Computed properties of Pd2AuIn2 (P4/mbm)

The starting structure is a calculated one from the Alexandria database (agm003008667).

Structure relaxed by r2SCAN in the program VASP. Relaxed separately: PBEsol (VASP) and the machine-learned potential MACE-MPA-0.

Computing times, on virtual CPUs of a shared Intel Xeon server
Method | k-points | One run
r2SCAN (VASP) | 5×5×10 | not given
r2SCAN (GPAW) | 5×5×10 | 16 min on 8 CPUs
PBEsol (VASP) | 5×5×10 | not given
v2-sregTM (VASP) | 5×5×10 | not given
MACE-MPA-0 | n/a | under 1 s on 1 CPU
One run is the wall time to compute the 10-atom cell from scratch, at fixed geometry with those k-points, plus any analysis of its bands, orbitals and charges, which differs between methods.

The density of states is a broadened average over interpolated bands, and can be 20% or more from the value at the Fermi level itself.

Method | Formation energy (eV/atom) | Volume per atom (Å³) | Density of states at E_F (states/eV per atom) | Highest phonon at Γ (cm⁻¹)
r2SCAN | −0.434 | 18.28 | 0.32 | n/a
PBEsol | −0.401 | 17.78 | 0.32 | 228
MACE-MPA-0 | −0.380 | 19.02 | n/a | 185

It has no band gap in r2SCAN.

At 0 K, PBEsol finds no imaginary vibration at the zone centre, though MACE-MPA-0 finds it unstable against strain.

The crystal is tetragonal (P4/mbm). Its primitive cell in JSON:
{"lattice_angstrom": [[7.4235, 0.0, 0.0], [0.0, 7.4235, 0.0], [0.0, 0.0, 3.3165]], "species": ["Pd", "Pd", "Pd", "Pd", "In", "In", "In", "In", "Au", "Au"], "fractional": [[0.1384, 0.6384, 0.0], [0.8616, 0.3616, 0.0], [0.3616, 0.1384, 0.0], [0.6384, 0.8616, 0.0], [0.3386, 0.8386, 0.5], [0.6614, 0.1614, 0.5], [0.1614, 0.3386, 0.5], [0.8386, 0.6614, 0.5], [0.0, 0.0, 0.0], [0.5, 0.5, 0.0]]}